Relaxed structures: Hf4TiC5

The outermost plane of C on both faces of a (100) film of Hf4TiC5 was replaced by B, Si or Ge. The film has 20 atoms in its cell. They relaxed, at the in-plane lattice that an earlier step gave it.

A (100) film of Hf4TiC5, about 7 Å thick ({310} on the underlying cubic axes), relaxed in PBEsol:
20
Lattice="7.1954 0 0 0 4.5583 0 0 0 19.549" pbc="T T F"
C 6.681 0 6.537
Hf 6.682 2.279 6.577
Hf 1.52 0 7.32
C 1.531 2.279 7.265
C 3.555 0 8.06
Ti 3.517 2.279 8.176
C 5.711 2.279 8.535
Hf 5.719 0 8.563
C 0.701 0 9.429
Hf 0.697 2.279 9.409
Hf 2.9 0 10.14
C 2.897 2.279 10.12
C 5.082 0 11.014
Hf 5.074 2.279 10.986
Ti 0.081 0 11.373
C 0.043 2.279 11.489
Hf 2.077 2.279 12.229
C 2.067 0 12.284
Hf 4.111 0 12.972
C 4.112 2.279 13.012

A (100) film of Hf4TiC5, about 7 Å thick ({310} on the underlying cubic axes), relaxed in r2SCAN:
20
Lattice="7.1954 0 0 0 4.5583 0 0 0 19.549" pbc="T T F"
C 6.694 0 6.488
Hf 6.712 2.279 6.51
C 1.551 2.279 7.233
Hf 1.544 0 7.289
C 3.562 0 8.073
Ti 3.529 2.279 8.175
Hf 5.726 0 8.501
C 5.721 2.279 8.473
C 0.698 0 9.421
Hf 0.691 2.279 9.396
C 2.9 2.279 10.128
Hf 2.907 0 10.153
Hf 5.067 2.279 11.048
C 5.072 0 11.076
Ti 0.069 0 11.374
C 0.036 2.279 11.476
C 2.046 0 12.315
Hf 2.054 2.279 12.26
Hf 4.081 0 13.039
C 4.099 2.279 13.061

A (100) film of Hf4TiC5, about 7 Å thick ({310} on the underlying cubic axes), with B for the outermost C, relaxed in PBEsol:
20
Lattice="7.1954 0 0 0 4.5583 0 0 0 19.4742" pbc="T T F"
B 6.641 0 6.395
Hf 6.657 2.279 6.508
C 1.517 2.279 7.208
Hf 1.569 0 7.294
C 3.552 0 8.023
Ti 3.526 2.279 8.148
C 5.692 2.279 8.514
Hf 5.707 0 8.607
Hf 0.704 2.279 9.347
C 0.706 0 9.387
Hf 2.893 0 10.127
C 2.892 2.279 10.088
Hf 5.086 2.279 10.867
C 5.101 0 10.961
Ti 0.072 0 11.326
C 0.046 2.279 11.451
Hf 2.029 2.279 12.18
C 2.08 0 12.267
Hf 4.137 0 12.966
B 4.152 2.279 13.079

A (100) film of Hf4TiC5, about 7 Å thick ({310} on the underlying cubic axes), with B for the outermost C, relaxed in r2SCAN:
20
Lattice="7.1954 0 0 0 4.5583 0 0 0 19.4742" pbc="T T F"
B 6.65 0 6.339
Hf 6.669 2.279 6.454
C 1.528 2.279 7.188
Hf 1.581 0 7.263
C 3.552 0 8.031
Ti 3.531 2.279 8.144
C 5.697 2.279 8.476
Hf 5.709 0 8.567
Hf 0.7 2.279 9.336
C 0.703 0 9.382
Hf 2.898 0 10.138
C 2.895 2.279 10.093
Hf 5.084 2.279 10.907
C 5.096 0 10.998
Ti 0.066 0 11.33
C 0.045 2.279 11.443
Hf 2.017 2.279 12.212
C 2.07 0 12.286
Hf 4.124 0 13.02
B 4.143 2.279 13.135

A (100) film of Hf4TiC5, about 7 Å thick ({310} on the underlying cubic axes), with Si for the outermost C, relaxed in PBEsol:
20
Lattice="7.1954 0 0 0 4.5583 0 0 0 19.4742" pbc="T T F"
Si 4.499 0 6.302
Hf 6.393 2.279 6.619
C 1.348 2.279 7.096
Hf 1.497 0 7.294
C 3.559 0 7.959
Ti 3.542 2.279 8.034
C 5.697 2.279 8.6
Hf 5.738 0 8.751
C 0.731 0 9.379
Hf 0.709 2.279 9.382
Hf 2.889 0 10.092
C 2.866 2.279 10.095
Hf 5.055 2.279 10.723
C 5.096 0 10.874
Ti 0.055 0 11.441
C 0.039 2.279 11.515
Hf 2.1 2.279 12.18
C 2.25 0 12.378
Hf 4.4 0 12.855
Si 6.294 2.279 13.172

A (100) film of Hf4TiC5, about 7 Å thick ({310} on the underlying cubic axes), with Si for the outermost C, relaxed in r2SCAN:
20
Lattice="7.1954 0 0 0 4.5583 0 0 0 19.4742" pbc="T T F"
Si 4.493 0 6.284
Hf 6.373 2.279 6.6
C 1.339 2.279 7.069
Hf 1.495 0 7.27
C 3.549 0 7.946
Ti 3.547 2.279 8.011
C 5.696 2.279 8.593
Hf 5.737 0 8.742
C 0.733 0 9.372
Hf 0.709 2.279 9.381
Hf 2.889 0 10.093
C 2.864 2.279 10.103
Hf 5.056 2.279 10.732
C 5.097 0 10.881
Ti 0.05 0 11.464
C 0.049 2.279 11.528
Hf 2.102 2.279 12.204
C 2.259 0 12.406
Hf 4.42 0 12.874
Si 6.3 2.279 13.19

A (100) film of Hf4TiC5, about 7 Å thick ({310} on the underlying cubic axes), with Ge for the outermost C, relaxed in PBEsol:
20
Lattice="7.1954 0 0 0 4.5583 0 0 0 19.4742" pbc="T T F"
Ge 4.524 0 6.181
Hf 6.416 2.279 6.623
C 1.358 2.279 7.101
Hf 1.496 0 7.299
C 3.552 0 7.962
Ti 3.542 2.279 8.042
C 5.698 2.279 8.599
Hf 5.732 0 8.744
C 0.728 0 9.38
Hf 0.709 2.279 9.382
Hf 2.889 0 10.092
C 2.87 2.279 10.094
Hf 5.061 2.279 10.73
C 5.095 0 10.876
Ti 0.056 0 11.433
C 0.046 2.279 11.512
Hf 2.101 2.279 12.175
C 2.239 0 12.373
Hf 4.377 0 12.851
Ge 6.269 2.279 13.294

A (100) film of Hf4TiC5, about 7 Å thick ({310} on the underlying cubic axes), with Ge for the outermost C, relaxed in r2SCAN:
20
Lattice="7.1954 0 0 0 4.5583 0 0 0 19.4742" pbc="T T F"
Ge 4.516 0 6.164
Hf 6.394 2.279 6.603
C 1.348 2.279 7.071
Hf 1.496 0 7.275
C 3.542 0 7.952
Ti 3.547 2.279 8.019
C 5.696 2.279 8.59
Hf 5.731 0 8.735
C 0.731 0 9.373
Hf 0.708 2.279 9.379
Hf 2.889 0 10.095
C 2.867 2.279 10.101
Hf 5.062 2.279 10.739
C 5.097 0 10.884
Ti 0.05 0 11.455
C 0.056 2.279 11.522
Hf 2.101 2.279 12.199
C 2.25 0 12.403
Hf 4.399 0 12.872
Ge 6.277 2.279 13.31
